Relaxed structures: AgBS2

In AgBS2, every Ag atom was replaced by Li, Cu or Au. Each began in the structure of AgBS2, and the atoms and the lattice relaxed within its symmetry.

LiBS2 (I-42d), relaxed in PBE (GPAW):
{"group": "I-42d", "cell": {"a": 5.39, "c": 8.246}, "sites": [["B", "4b", 0, 0, 0.5], ["Li", "4a", 0, 0, 0], ["S", "8d", 0.1765, 0.25, 0.625]]}

CuBS2 (I-42d), relaxed in PBE (GPAW):
{"group": "I-42d", "cell": {"a": 5.031, "c": 9.077}, "sites": [["B", "4b", 0, 0, 0.5], ["Cu", "4a", 0, 0, 0], ["S", "8d", 0.1944, 0.25, 0.625]]}

AuBS2 (I-42d), unstable to distortion according to a learned potential, relaxed in PBE (GPAW):
{"group": "I-42d", "cell": {"a": 5.387, "c": 9.012}, "sites": [["Au", "4a", 0, 0, 0], ["B", "4b", 0, 0, 0.5], ["S", "8d", 0.164, 0.25, 0.625]]}

AuBS2 (I-42d), held on the lattice of AgBS2, relaxed in PBE (GPAW):
{"group": "I-42d", "cell": {"a": 5.489, "c": 8.693}, "sites": [["Au", "4a", 0, 0, 0], ["B", "4b", 0, 0, 0.5], ["S", "8d", 0.1628, 0.25, 0.625]]}
